Relaxed structures: La4RhAg3

Biaxial strain was applied to La4RhAg3 in the (100) plane. Positive strain is tensile. Indices refer to the conventional cell of the ordered crystal (Pmm2). The atoms and the rest of the lattice relaxed, so that the only stress is the imposed one.

La4RhAg3 (Pmm2), relaxed in r2SCAN+D3(BJ):
{"group": "Pmm2", "cell": {"a": 4.027, "b": 4.857, "c": 11.024}, "sites": [["Ag", "1b", 0, 0.5, 0.5728], ["Ag", "1c", 0.5, 0, 0.2219], ["Ag", "1d", 0.5, 0.5, 0.0689], ["La", "1a", 0, 0, 0.9828], ["La", "1b", 0, 0.5, 0.2862], ["La", "1c", 0.5, 0, 0.5305], ["La", "1d", 0.5, 0.5, 0.7873], ["Rh", "1a", 0, 0, 0.7452]]}

La4RhAg3 (Pmm2), -0.75% biaxial strain in the (100) plane, relaxed in r2SCAN:
{"group": "Pmm2", "cell": {"a": 4.117, "b": 4.859, "c": 10.982}, "sites": [["Ag", "1b", 0, 0.5, 0.574], ["Ag", "1c", 0.5, 0, 0.2216], ["Ag", "1d", 0.5, 0.5, 0.0693], ["La", "1a", 0, 0, 0.982], ["La", "1b", 0, 0.5, 0.2849], ["La", "1c", 0.5, 0, 0.5312], ["La", "1d", 0.5, 0.5, 0.787], ["Rh", "1a", 0, 0, 0.7455]]}

La4RhAg3 (Pmm2), -0.75% biaxial strain in the (100) plane, relaxed in PBEsol:
{"group": "Pmm2", "cell": {"a": 4.027, "b": 4.759, "c": 10.917}, "sites": [["Ag", "1b", 0, 0.5, 0.5752], ["Ag", "1c", 0.5, 0, 0.2208], ["Ag", "1d", 0.5, 0.5, 0.0699], ["La", "1a", 0, 0, 0.984], ["La", "1b", 0, 0.5, 0.2881], ["La", "1c", 0.5, 0, 0.5275], ["La", "1d", 0.5, 0.5, 0.7875], ["Rh", "1a", 0, 0, 0.7426]]}

La4RhAg3 (Pmm2), -0.75% biaxial strain in the (100) plane, relaxed in r2SCAN+D3(BJ):
{"group": "Pmm2", "cell": {"a": 4.069, "b": 4.821, "c": 10.941}, "sites": [["Ag", "1b", 0, 0.5, 0.5735], ["Ag", "1c", 0.5, 0, 0.2222], ["Ag", "1d", 0.5, 0.5, 0.0692], ["La", "1a", 0, 0, 0.9828], ["La", "1b", 0, 0.5, 0.286], ["La", "1c", 0.5, 0, 0.5295], ["La", "1d", 0.5, 0.5, 0.7873], ["Rh", "1a", 0, 0, 0.7451]]}

La4RhAg3 (Pmm2), -0.75% biaxial strain in the (100) plane, relaxed in HSE06:
{"group": "Pmm2", "cell": {"a": 4.089, "b": 4.954, "c": 10.98}, "sites": [["Ag", "1b", 0, 0.5, 0.5758], ["Ag", "1c", 0.5, 0, 0.2195], ["Ag", "1d", 0.5, 0.5, 0.0699], ["La", "1a", 0, 0, 0.9801], ["La", "1b", 0, 0.5, 0.2863], ["La", "1c", 0.5, 0, 0.5306], ["La", "1d", 0.5, 0.5, 0.7865], ["Rh", "1a", 0, 0, 0.7471]]}

La4RhAg3 (Pmm2), -1.5% biaxial strain in the (100) plane, relaxed in r2SCAN:
{"group": "Pmm2", "cell": {"a": 4.16, "b": 4.822, "c": 10.899}, "sites": [["Ag", "1b", 0, 0.5, 0.5748], ["Ag", "1c", 0.5, 0, 0.2219], ["Ag", "1d", 0.5, 0.5, 0.0696], ["La", "1a", 0, 0, 0.9821], ["La", "1b", 0, 0.5, 0.2848], ["La", "1c", 0.5, 0, 0.5301], ["La", "1d", 0.5, 0.5, 0.7869], ["Rh", "1a", 0, 0, 0.7454]]}

La4RhAg3 (Pmm2), -1.5% biaxial strain in the (100) plane, relaxed in PBEsol:
{"group": "Pmm2", "cell": {"a": 4.072, "b": 4.723, "c": 10.835}, "sites": [["Ag", "1b", 0, 0.5, 0.5758], ["Ag", "1c", 0.5, 0, 0.2211], ["Ag", "1d", 0.5, 0.5, 0.07], ["La", "1a", 0, 0, 0.9841], ["La", "1b", 0, 0.5, 0.2881], ["La", "1c", 0.5, 0, 0.5262], ["La", "1d", 0.5, 0.5, 0.7873], ["Rh", "1a", 0, 0, 0.743]]}

La4RhAg3 (Pmm2), -1.5% biaxial strain in the (100) plane, relaxed in r2SCAN+D3(BJ):
{"group": "Pmm2", "cell": {"a": 4.113, "b": 4.784, "c": 10.858}, "sites": [["Ag", "1b", 0, 0.5, 0.5743], ["Ag", "1c", 0.5, 0, 0.2225], ["Ag", "1d", 0.5, 0.5, 0.0695], ["La", "1a", 0, 0, 0.983], ["La", "1b", 0, 0.5, 0.2859], ["La", "1c", 0.5, 0, 0.5284], ["La", "1d", 0.5, 0.5, 0.7872], ["Rh", "1a", 0, 0, 0.7451]]}

La4RhAg3 (Pmm2), -1.5% biaxial strain in the (100) plane, relaxed in HSE06:
{"group": "Pmm2", "cell": {"a": 4.134, "b": 4.916, "c": 10.897}, "sites": [["Ag", "1b", 0, 0.5, 0.5763], ["Ag", "1c", 0.5, 0, 0.2198], ["Ag", "1d", 0.5, 0.5, 0.0703], ["La", "1a", 0, 0, 0.9805], ["La", "1b", 0, 0.5, 0.2862], ["La", "1c", 0.5, 0, 0.5293], ["La", "1d", 0.5, 0.5, 0.7863], ["Rh", "1a", 0, 0, 0.7469]]}

La4RhAg3 (Pmm2), -2.25% biaxial strain in the (100) plane, relaxed in r2SCAN (doubtful):
{"group": "Pmm2", "cell": {"a": 4.204, "b": 4.785, "c": 10.816}, "sites": [["Ag", "1b", 0, 0.5, 0.5755], ["Ag", "1c", 0.5, 0, 0.2222], ["Ag", "1d", 0.5, 0.5, 0.07], ["La", "1a", 0, 0, 0.9822], ["La", "1b", 0, 0.5, 0.2848], ["La", "1c", 0.5, 0, 0.5288], ["La", "1d", 0.5, 0.5, 0.7867], ["Rh", "1a", 0, 0, 0.7453]]}

La4RhAg3 (Pmm2), -2.25% biaxial strain in the (100) plane, relaxed in PBEsol:
{"group": "Pmm2", "cell": {"a": 4.118, "b": 4.687, "c": 10.752}, "sites": [["Ag", "1b", 0, 0.5, 0.5765], ["Ag", "1c", 0.5, 0, 0.2214], ["Ag", "1d", 0.5, 0.5, 0.0701], ["La", "1a", 0, 0, 0.9843], ["La", "1b", 0, 0.5, 0.2881], ["La", "1c", 0.5, 0, 0.5249], ["La", "1d", 0.5, 0.5, 0.787], ["Rh", "1a", 0, 0, 0.7432]]}

La4RhAg3 (Pmm2), -2.25% biaxial strain in the (100) plane, relaxed in r2SCAN+D3(BJ):
{"group": "Pmm2", "cell": {"a": 4.158, "b": 4.748, "c": 10.775}, "sites": [["Ag", "1b", 0, 0.5, 0.575], ["Ag", "1c", 0.5, 0, 0.2226], ["Ag", "1d", 0.5, 0.5, 0.0698], ["La", "1a", 0, 0, 0.9832], ["La", "1b", 0, 0.5, 0.2859], ["La", "1c", 0.5, 0, 0.5272], ["La", "1d", 0.5, 0.5, 0.7869], ["Rh", "1a", 0, 0, 0.745]]}

La4RhAg3 (Pmm2), -2.25% biaxial strain in the (100) plane, relaxed in HSE06:
{"group": "Pmm2", "cell": {"a": 4.179, "b": 4.879, "c": 10.814}, "sites": [["Ag", "1b", 0, 0.5, 0.5769], ["Ag", "1c", 0.5, 0, 0.2201], ["Ag", "1d", 0.5, 0.5, 0.0706], ["La", "1a", 0, 0, 0.9809], ["La", "1b", 0, 0.5, 0.2859], ["La", "1c", 0.5, 0, 0.5282], ["La", "1d", 0.5, 0.5, 0.7862], ["Rh", "1a", 0, 0, 0.7467]]}

La4RhAg3 (Pmm2), -2.25% biaxial strain in the (100) plane, other dimensions held, relaxed in r2SCAN:
{"group": "Pmm2", "cell": {"a": 4.076, "b": 4.785, "c": 10.816}, "sites": [["Ag", "1b", 0, 0.5, 0.5739], ["Ag", "1c", 0.5, 0, 0.2227], ["Ag", "1d", 0.5, 0.5, 0.0695], ["La", "1a", 0, 0, 0.9834], ["La", "1b", 0, 0.5, 0.2865], ["La", "1c", 0.5, 0, 0.5277], ["La", "1d", 0.5, 0.5, 0.7874], ["Rh", "1a", 0, 0, 0.7444]]}

La4RhAg3 (Pmm2), -2.25% biaxial strain in the (100) plane, other dimensions held, relaxed in PBEsol:
{"group": "Pmm2", "cell": {"a": 3.984, "b": 4.687, "c": 10.752}, "sites": [["Ag", "1b", 0, 0.5, 0.5754], ["Ag", "1c", 0.5, 0, 0.2214], ["Ag", "1d", 0.5, 0.5, 0.07], ["La", "1a", 0, 0, 0.985], ["La", "1b", 0, 0.5, 0.2902], ["La", "1c", 0.5, 0, 0.5232], ["La", "1d", 0.5, 0.5, 0.7881], ["Rh", "1a", 0, 0, 0.7423]]}

La4RhAg3 (Pmm2), -2.25% biaxial strain in the (100) plane, other dimensions held, relaxed in r2SCAN+D3(BJ):
{"group": "Pmm2", "cell": {"a": 4.027, "b": 4.748, "c": 10.775}, "sites": [["Ag", "1b", 0, 0.5, 0.5737], ["Ag", "1c", 0.5, 0, 0.2229], ["Ag", "1d", 0.5, 0.5, 0.0694], ["La", "1a", 0, 0, 0.9841], ["La", "1b", 0, 0.5, 0.2876], ["La", "1c", 0.5, 0, 0.5259], ["La", "1d", 0.5, 0.5, 0.7878], ["Rh", "1a", 0, 0, 0.7442]]}

La4RhAg3 (Pmm2), -2.25% biaxial strain in the (100) plane, other dimensions held, relaxed in HSE06:
{"group": "Pmm2", "cell": {"a": 4.046, "b": 4.879, "c": 10.814}, "sites": [["Ag", "1b", 0, 0.5, 0.5755], ["Ag", "1c", 0.5, 0, 0.2205], ["Ag", "1d", 0.5, 0.5, 0.07], ["La", "1a", 0, 0, 0.982], ["La", "1b", 0, 0.5, 0.2875], ["La", "1c", 0.5, 0, 0.5275], ["La", "1d", 0.5, 0.5, 0.7871], ["Rh", "1a", 0, 0, 0.7455]]}
